Relaxed structures: Ir2Cu3Al3

In Ir2Cu3Al3, every Ir atom was replaced by Co, Rh, Ag or Pt. Each began in the structure of Ir2Cu3Al3, and the atoms and the lattice relaxed within its symmetry.

Co2Cu3Al3 (P-6m2), held on the lattice of Ir2Cu3Al3, spin-polarized, relaxed in PBE (VASP):
{"group": "P-6m2", "cell": {"a": 4.221, "c": 7.682}, "sites": [["Al", "1f", "2/3", "1/3", 0.5], ["Al", "2h", "1/3", "2/3", 0.1776], ["Co", "1a", 0, 0, 0], ["Co", "1d", "1/3", "2/3", 0.5], ["Cu", "1e", "2/3", "1/3", 0], ["Cu", "2g", 0, 0, 0.3373]]}
